As2Sb2S3Te3 (P2/m)

As2Sb2S3Te3 was derived from Bi2Sb2S3Te3 (P2/m; itself made from Bi2Te3 by substitution) by replacing Bi by As.

Method
The geometry is from r2SCAN+D3(BJ) (VASP, 450 eV cutoff) under symmetry constraints. Values from rev-vdW-DF2 (VASP) and BEEF-vdW (VASP) follow a separate relaxation.

Computing times, on virtual CPUs of a shared Intel Xeon server
Method | k-points | One run
r2SCAN+D3(BJ) (VASP) | 5×8×3 | not given
r2SCAN+D3(BJ) (GPAW) | 5×8×3 | 7.5 min on 8 CPUs
rev-vdW-DF2 (VASP) | 5×8×3 | not given
BEEF-vdW (VASP) | 5×8×3 | not given
TPSS (VASP) | 5×8×3 | not given
HSE06+D3(BJ) (VASP) | 3×5×2 | not given
One run is the wall time to compute the 10-atom cell from scratch, at fixed geometry with those k-points, plus any analysis of its bands, orbitals and charges, which differs between methods.

A machine-learned potential finds that this structure, once disturbed, distorts and gains at least 33 meV per atom. The formation energy's elemental references include the S8 molecule. BEEF-vdW is a GGA with nonlocal correlation for dispersion forces, fitted with surface chemistry in mind.

Structure
{"space_group": "P2/m (No. 10)", "abc_angstrom": [6.728, 3.953, 9.936], "angles": [90, 100.83, 90], "sites": [["S", "2m", 0.2278, 0, 0.6937], ["S", "1a", 0, 0, 0], ["Sb", "2m", 0.3759, 0, 0.2007], ["Te", "2n", 0.2503, 0.5, 0.3867], ["Te", "1e", 0.5, 0.5, 0], ["As", "2n", 0.1169, 0.5, 0.8196]]}

Sb has 2 S at 2.68 to 2.91 and 4 Te at 2.94 to 3.03 Å.

Properties
Property | Method and value
Formation energy (eV/atom) | r2SCAN+D3(BJ) gives −0.051, rev-vdW-DF2 gives −0.097, BEEF-vdW gives −0.035
Volume per atom (Å³) | r2SCAN+D3(BJ) gives 25.96, rev-vdW-DF2 gives 26.09, BEEF-vdW gives 28.06

It has no band gap in r2SCAN+D3(BJ).